Monoclinic Re3SSe5 from first principles

Re3SSe5 was derived from Pt3SSe5 (Cm; itself made from PtSe2 by substitution) by replacing Pt by Re.

How was it computed?
r2SCAN+rVV10: meta-GGA DFT (VASP), gave the structure
rev-vdW-DF2: plane-wave DFT (VASP), relaxed for itself

Computing times, on virtual CPUs of a shared Intel Xeon server
Method | k-points | One run
r2SCAN+rVV10 (VASP) | 10×10×4 | 5.9 min on 16 CPUs
rev-vdW-DF2 (VASP) | 10×10×4 | 4.1 min on 12 CPUs
r2SCAN-L (VASP) | 10×10×4 | 4.7 min on 6 CPUs
One run is the wall time to compute the 9-atom cell from scratch, at fixed geometry with those k-points, plus any analysis of its bands, orbitals and charges, which differs between methods.

The cell's proportions changed by 42% as it relaxed. A machine-learned potential finds that this structure, once disturbed, distorts and gains at least 155 meV per atom. The formation energy's elemental references include the S8 molecule. The density of states is a broadened average over interpolated bands, and can be 20% or more from the value at the Fermi level itself.

Where are the atoms?
The crystal is monoclinic (Cm). Its primitive cell in fractional coordinates:
a, b, c = 7.149, 7.149, 8.54 Å; α, β, γ = 105.8°, 105.8°, 25.69°
S 0.3148 0.3148 0.3576
Se 0.6758 0.6758 0.6533
Se 0.96 0.96 0.6928
Se 0.0391 0.0391 0.2985
Se 0.3577 0.3577 0.9467
Se 0.6488 0.6488 0.0539
Re 0.0037 0.0037 0.9962
Re 0.3072 0.3072 0.6268
Re 0.6929 0.6929 0.3741

What does the calculation predict?
Method | Formation energy (eV/atom) | Volume per atom (Å³) | Density of states at E_F (states/eV per atom)
r2SCAN+rVV10 | −0.266 | 20.18 | 0.46
rev-vdW-DF2 | −0.218 | 20.01 | 0.48

It has no band gap in r2SCAN+rVV10, and the states at the Fermi level are mainly Re d and Se p.